Relaxed structures: AgBSe2

One point defect at a time was put into a sheet of AgBSe2: Se vacancy (4-fold site); Ag-on-Se antisite (3-fold site); Ag vacancy. The perfect cell has 32 atoms. Its lattice was held, and the atoms relaxed.

A sheet of AgBSe2, relaxed in PBEsol:
32
Lattice="8.4369 7.0413 0 -9.1312 7.2476 0 0 0 16.3157" pbc="T T F"
Se -1.331 4.102 6.553
Se 3.061 4.051 6.553
Se -1.678 11.247 6.553
Se 2.714 11.195 6.553
Se 0.446 1.098 6.783
Se 0.099 8.243 6.783
Se 4.491 8.191 6.783
Se -4.293 8.294 6.783
B -0.442 2.726 7.567
B 3.603 9.819 7.567
B -5.181 9.922 7.567
B -0.789 9.87 7.567
Ag -1.168 6.248 8.125
Ag 3.224 6.197 8.125
Ag -5.56 6.3 8.125
Ag -1.515 13.393 8.125
Ag -3.371 4.517 8.191
Ag 1.021 4.465 8.191
Ag 0.674 11.609 8.191
Ag -3.718 11.661 8.191
B 0.642 0.843 8.749
B 4.687 7.936 8.749
B -4.097 8.039 8.749
B 0.295 7.988 8.749
Se -0.246 2.471 9.533
Se -0.593 9.615 9.533
Se 3.799 9.564 9.533
Se -4.985 9.667 9.533
Se 1.184 6.611 9.763
Se 5.576 6.559 9.763
Se -7.6 6.714 9.763
Se -3.208 6.663 9.763

A neutral Se vacancy (4-fold site) in a sheet of AgBSe2, 32-atom cell, relaxed in PBEsol (doubtful: a reported test of magnetic order or of stability may not show what is said of it):
31
Lattice="8.4369 7.0413 0 -9.1312 7.2476 0 0 0 16.3157" pbc="T T F"
Se -1.475 11.148 6.366
Se -1.078 4.144 6.474
Se 2.813 11.364 6.51
Se 0.277 0.934 6.698
Se 0.464 8.257 6.732
Se 4.53 8.289 6.689
Se -5.113 9.004 7.145
B -0.571 9.814 7.445
B -0.512 2.6 7.475
B 3.714 9.935 7.46
Ag -3.672 11.228 7.723
Ag -3.267 4.793 7.851
Ag -1.702 13.199 8.014
Ag -0.82 6.168 8.096
Ag 1.269 4.006 8.216
Ag 0.714 11.641 8.158
Ag -5.55 6.35 8.288
B 3.4 3.187 8.472
B 4.726 8.044 8.624
B 0.434 0.677 8.674
Ag 3.389 5.47 8.681
B 0.524 7.998 8.706
B -4.422 8.278 8.919
Se -0.444 2.315 9.437
Se -3.119 6.938 9.442
Se -0.5 9.587 9.42
Se 3.909 9.685 9.421
Se 5.509 6.585 9.623
Se -7.707 6.683 9.748
Se 1.25 6.595 9.792
Se -5.158 9.605 10.201

A neutral Ag-on-Se antisite (3-fold site) in a sheet of AgBSe2, 32-atom cell, spin-polarized, relaxed in PBEsol (doubtful: a reported test of magnetic order or of stability may not show what is said of it):
32
Lattice="8.4369 7.0413 0 -9.1312 7.2476 0 0 0 16.3157" pbc="T T F"
Se -4.045 8.368 6.053
Se 2.7 11.033 6.515
Se -1.485 11.303 6.583
Se -1.3 4.239 6.718
Se 3.106 3.929 6.846
Se 4.59 8.18 6.943
Se 0.272 8.316 6.883
Se 0.255 1.12 6.975
Ag -5.157 6.305 7.299
B -4.953 9.62 7.448
B -0.573 9.975 7.633
B -0.541 2.806 7.748
B 3.703 9.831 7.656
B -4.186 8.325 8.111
Ag -3.678 11.473 8.068
Ag 0.957 11.887 8.248
Ag -1.583 13.301 8.25
Ag -1.125 6.408 8.288
Ag 1.016 4.454 8.403
Ag -3.306 4.598 8.406
Ag 3.336 6.083 8.442
Ag -6.466 8.421 8.57
B 4.752 7.952 8.904
B 0.421 8.078 8.853
B 0.398 0.856 8.988
Se -3.364 7.138 9.443
Se 3.865 9.627 9.635
Se -0.351 9.783 9.591
Se -0.459 2.525 9.718
Se 5.569 6.511 9.904
Se 1.201 6.654 9.905
Se -7.824 6.722 10.026

A neutral Ag vacancy in a sheet of AgBSe2, 32-atom cell, relaxed in PBEsol:
31
Lattice="8.4369 7.0413 0 -9.1312 7.2476 0 0 0 16.3157" pbc="T T F"
Se -1.618 11.261 6.503
Se -1.23 4.14 6.62
Se 3.041 4.072 6.63
Se 2.704 11.236 6.572
Se 4.369 8.164 6.747
Se 0.469 1.15 6.832
Se -4.374 8.276 6.753
Se 0.181 8.288 6.782
B -0.766 9.872 7.539
B 3.554 9.808 7.552
B -5.196 9.92 7.578
B -0.437 2.749 7.656
Ag -3.724 11.72 7.98
Ag -3.363 4.514 8.096
Ag -1.503 13.411 8.079
Ag 3.133 6.074 8.228
Ag -5.573 6.292 8.204
Ag 0.66 11.618 8.234
Ag -0.974 6.098 8.292
B 4.616 7.917 8.696
B -4.07 8.037 8.706
B 0.313 8.024 8.746
B 0.633 0.889 8.808
Se -0.669 9.61 9.511
Se 3.78 9.553 9.51
Se -4.877 9.674 9.528
Se -0.214 2.504 9.584
Se 5.534 6.528 9.67
Se -3.188 6.634 9.691
Se 1.157 6.614 9.734
Se -7.646 6.71 9.799
